Relaxed structures: SrIn2Al2

Films of SrIn2Al2 with (100) faces were cut to different thicknesses. Each has the bulk's composition, and bare surfaces. Indices refer to the conventional cell of the ordered crystal (Imm2). On the tetragonal axes of the simpler crystal in which Al and In aren't told apart, (100) is of the type {100}. The in-plane lattice was held at the bulk's, and all atoms relaxed.

SrIn2Al2 (Imm2), relaxed in PBE (GPAW):
{"group": "Imm2", "cell": {"a": 4.629, "b": 4.787, "c": 11.68}, "sites": [["Al", "2a", 0, 0, 0.7412], ["Al", "2b", 0, 0.5, 0.6196], ["In", "2a", 0, 0, 0.2474], ["In", "2b", 0, 0.5, 0.3891], ["Sr", "2b", 0, 0.5, 0.0028]]}

The (100) surface of SrIn2Al2 (Imm2), 4.7 Å film, relaxed in PBE (GPAW):
10
Lattice="11.6782 0 0 0 4.7044 0 0 0 15.3558" pbc="T T F"
In 8.614 0 6.226
In 1.447 2.352 6.383
Al 10.293 2.352 6.411
Al 3.077 0 6.675
Sr 5.764 2.352 6.706
Sr 11.603 0 8.65
Al 8.916 2.352 8.681
Al 4.454 0 8.945
In 7.286 0 8.973
In 2.775 2.352 9.13

The (100) surface of SrIn2Al2 (Imm2), 7.1 Å film, relaxed in PBE (GPAW):
15
Lattice="11.6782 0 0 0 4.7044 0 0 0 17.7116" pbc="T T F"
In 1.387 2.352 6.147
In 8.755 0 6.203
Al 10.272 2.352 6.462
Al 2.932 0 6.624
Sr 5.792 2.352 6.624
Al 4.473 0 8.856
In 7.295 0 8.856
Sr 11.609 0 8.856
In 2.77 2.352 8.856
Al 9.005 2.352 8.856
Al 2.932 0 11.088
Sr 5.792 2.352 11.088
Al 10.272 2.352 11.249
In 8.755 0 11.508
In 1.387 2.352 11.565

The (100) surface of SrIn2Al2 (Imm2), 9.4 Å film, relaxed in PBE (GPAW):
20
Lattice="11.6782 0 0 0 4.7044 0 0 0 20.0674" pbc="T T F"
In 8.771 0 6.207
In 1.376 2.352 6.217
Al 10.266 2.352 6.492
Al 2.952 0 6.605
Sr 5.785 2.352 6.623
In 7.203 0 8.769
Sr 11.632 0 8.849
In 2.909 2.352 8.812
Al 8.873 2.352 8.823
Al 4.463 0 8.88
Al 3.034 0 11.245
Sr 5.793 2.352 11.219
Al 10.302 2.352 11.188
In 8.748 0 11.255
In 1.364 2.352 11.298
Sr 11.624 0 13.445
Al 8.791 2.352 13.462
Al 4.427 0 13.576
In 7.215 0 13.851
In 2.932 2.352 13.861
